Relaxed structures: InSbTe3

In a sheet of InSbTe3, a fraction x of the Te atoms was replaced by Se. Every composition used one cell of 10 atoms with 6 of these sites, and the atoms and the in-plane lattice relaxed.

A sheet of InSbTe3, relaxed in LDA (CP2K):
10
Lattice="0 -7.1575 0 4.2438 0 0 0 0 20.2055" pbc="T T F"
Te 0 -5.896 6.501
Te 2.122 -2.358 6.551
Sb 2.122 -7.098 8.141
In 0 -3.507 8.153
Te 2.122 -4.609 10.099
Te 0 -1.213 10.107
Sb 0 -5.881 12.064
In 2.122 -2.315 12.053
Te 2.122 -7.083 13.705
Te 0 -3.464 13.655

A sheet of InSbTe2Se, relaxed in PBE (Quantum ESPRESSO):
10
Lattice="0 -7.1794 0 4.2625 0 0 0 0 20.1229" pbc="T T F"
Te 2.131 -2.396 6.412
Se 0 -5.996 6.615
In 0 -3.614 8.011
Sb 2.131 -7.114 8.061
Te 2.131 -4.619 10.062
Te 0 -1.22 10.061
Sb 0 -5.905 12.062
In 2.131 -2.226 12.112
Se 2.131 -7.023 13.508
Te 0 -3.444 13.711

A sheet of InSbTe2Se, relaxed in LDA (CP2K):
10
Lattice="0 -6.9978 0 4.1751 0 0 0 0 20.1229" pbc="T T F"
Te 2.088 -2.355 6.466
Se 0 -5.823 6.648
Sb 2.088 -6.928 8.081
In 0 -3.518 8.068
Te 2.088 -4.506 10.072
Te 0 -1.186 10.051
Sb 0 -5.762 12.042
In 2.088 -2.174 12.055
Se 2.088 -6.867 13.475
Te 0 -3.337 13.656

A sheet of In2Sb2Te3Se3, relaxed in PBE (Quantum ESPRESSO):
10
Lattice="0 -7.2007 0 4.1577 0 0 0 0 19.987" pbc="T T F"
Te 2.079 -2.418 6.345
Se 0 -6.279 6.611
In 0 -3.843 7.78
Sb 2.079 -0.102 8.216
Te 2.079 -4.492 9.86
Se 0 -1.053 10.206
Sb 0 -5.782 11.947
In 2.079 -2.2 11.963
Se 0 -3.36 13.34
Te 2.079 -6.957 13.667

A sheet of In2Sb2Te3Se3, relaxed in LDA (CP2K):
10
Lattice="0 -6.9994 0 4.0813 0 0 0 0 19.987" pbc="T T F"
Te 2.041 -2.346 6.394
Se 0 -6.05 6.672
In 0 -3.668 7.865
Sb 2.041 -0.077 8.242
Te 2.041 -4.376 9.881
Se 0 -1.075 10.162
Sb 0 -5.644 11.907
In 2.041 -2.153 11.91
Se 0 -3.279 13.285
Te 2.041 -6.798 13.617

A sheet of In2Sb2TeSe5, relaxed in PBE (Quantum ESPRESSO):
10
Lattice="0 -7.0607 0 4.0652 0 0 0 0 19.8511" pbc="T T F"
Se 0 -5.976 6.45
Se 2.033 -2.444 6.525
In 0 -3.616 7.908
Sb 2.033 -0.022 7.963
Se 2.033 -4.668 9.722
Te 0 -1.304 10.052
Sb 0 -5.643 11.748
In 2.033 -2.049 12.138
Se 2.033 -6.687 13.371
Se 0 -3.368 13.379

A sheet of In2Sb2TeSe5, relaxed in LDA (CP2K):
10
Lattice="0 -6.8483 0 4.0001 0 0 0 0 19.8511" pbc="T T F"
Se 0 -5.722 6.495
Se 2 -2.337 6.593
Sb 2 -6.826 7.984
In 0 -3.468 7.996
Se 2 -4.464 9.813
Te 0 -1.236 10.003
Sb 0 -5.516 11.745
In 2 -2.098 12
Se 2 -6.592 13.306
Se 0 -3.289 13.319

A sheet of InSbSe3, relaxed in PBE (Quantum ESPRESSO):
10
Lattice="0 -6.9682 0 4.0337 0 0 0 0 19.7151" pbc="T T F"
Se 0 -5.759 6.477
Se 2.017 -2.29 6.54
Sb 2.017 -6.939 7.942
In 0 -3.421 8.035
Se 2.017 -4.441 9.803
Se 0 -1.227 9.912
In 2.017 -2.247 11.68
Sb 0 -5.697 11.773
Se 2.017 -6.877 13.238
Se 0 -3.378 13.175

A sheet of InSbSe3, relaxed in LDA (CP2K):
10
Lattice="0 -6.7888 0 3.955 0 0 0 0 19.7151" pbc="T T F"
Se 0 -5.599 6.53
Se 1.978 -2.237 6.594
Sb 1.978 -6.749 8.002
In 0 -3.336 8.061
Se 1.978 -4.331 9.817
Se 0 -1.191 9.898
Sb 0 -5.562 11.713
In 1.978 -2.187 11.654
Se 0 -3.286 13.121
Se 1.978 -6.712 13.185
